Relaxed structures: Si2CGe

Films of Si2CGe with (11-20) faces were cut to different thicknesses. Each has the bulk's composition, and bare surfaces. Indices refer to the conventional cell of the ordered crystal (P3m1). The in-plane lattice was held at the bulk's, and all atoms relaxed.

Si2CGe (P3m1), relaxed in PBEsol (GPAW):
{"group": "P3m1", "cell": {"a": 3.491, "c": 5.947}, "sites": [["C", "1a", 0, 0, 0.4271], ["Ge", "1b", "1/3", "2/3", 0.5311], ["Si", "1a", 0, 0, 0.1058], ["Si", "1b", "1/3", "2/3", 0.936]]}

The (11-20) surface of Si2CGe (P3m1), 3.5 Å film, relaxed in PBEsol (GPAW):
8
Lattice="5.9471 0 0 0 6.046 0 0 0 14.7455" pbc="T T F"
Si 0.441 3.194 6.018
Ge 2.55 3.271 7.072
C 3.559 4.841 7.115
Si 5.345 4.817 7.243
Si 5.345 1.794 7.502
C 3.559 1.818 7.63
Ge 2.55 0.248 7.673
Si 0.441 0.171 8.727

The (11-20) surface of Si2CGe (P3m1), 5.2 Å film, relaxed in PBEsol (GPAW):
12
Lattice="5.9471 0 0 0 6.046 0 0 0 16.491" pbc="T T F"
Si 0.34 2.764 6.041
Si 5.325 4.797 6.681
C 3.541 4.955 6.743
Ge 2.548 3.307 6.887
Ge 2.89 0.082 8.245
Si 0.444 0.164 8.245
C 3.48 2.05 8.245
Si 5.363 2.335 8.245
Ge 2.548 3.307 9.604
C 3.541 4.955 9.748
Si 5.325 4.797 9.81
Si 0.34 2.764 10.45

The (11-20) surface of Si2CGe (P3m1), 7.0 Å film, relaxed in PBEsol (GPAW):
16
Lattice="5.9471 0 0 0 6.046 0 0 0 18.2364" pbc="T T F"
Si 0.344 2.85 5.842
Si 5.346 4.724 6.816
Ge 2.472 3.262 6.95
C 3.555 4.846 6.972
Si 5.362 2.228 7.985
C 3.459 2.037 8.177
Si 0.397 0.13 8.314
Ge 2.854 0.076 8.299
Ge 2.854 3.099 9.937
Si 0.397 3.153 9.922
C 3.459 5.06 10.059
Si 5.362 5.251 10.251
Ge 2.472 0.239 11.286
C 3.555 1.823 11.265
Si 5.346 1.701 11.421
Si 0.344 5.873 12.394
